Computed properties of Nb4IrCu3 (P4/mmm)

This crystal was modelled from Zr4IrCu3 (P4/mmm; itself made from CuZr by substitution) by replacing Zr by Nb.

Method
VASP relaxed the cell in PBEsol, with PBE PAW potentials (Cu, Nb_sv, Ir), a 500 eV cutoff, Gaussian smearing of 0.1 eV. That geometry also served for r2SCAN (VASP). A copy was also relaxed with the machine-learned potential MACE-MPA-0 and revPBE (GPAW).

Computing times, on virtual CPUs of a shared server
Method | k-points | One run
PBEsol (VASP) | 6×6×12 | not given
revPBE (GPAW) | 6×6×12 | 1.7 min on 8 CPUs
r2SCAN (VASP) | 6×6×12 | not given
MACE-MPA-0 | n/a | under 1 s on 1 CPU
One run is the wall time to compute the 8-atom cell from scratch, at fixed geometry with those k-points, plus any analysis of its bands, orbitals and charges, which differs between methods.

The cell's proportions changed by 44% as it relaxed. The density of states is a broadened average over interpolated bands, and can be 20% or more from the value at the Fermi level itself.

Properties
Property | Method and value
Formation energy (eV/atom) | PBEsol gives −0.093, MACE-MPA-0 gives −0.085, revPBE gives −0.088
Volume per atom (Å³) | PBEsol gives 14.77, MACE-MPA-0 gives 15.32, revPBE gives 15.54
Bulk modulus (GPa) | MACE-MPA-0 gives 190
Density of states at E_F (states/eV per atom) | PBEsol gives 0.75, r2SCAN gives 0.69, revPBE gives 0.78
Highest phonon at Γ (cm⁻¹) | MACE-MPA-0 gives 224

It has no band gap in PBEsol, and the states at the Fermi level are mainly Nb d.

Stability
At 0 K, local-orbital RPBE in the program SIESTA finds no imaginary vibration at the zone centre.

Structure
Tetragonal, P4/mmm (No. 123), with a = 5.476 Å, c = 3.941 Å
Cu 2f (0, 1/2, 0), 1a (0, 0, 0)
Nb 4k (0.251, 0.251, 1/2)
Ir 1c (1/2, 1/2, 0)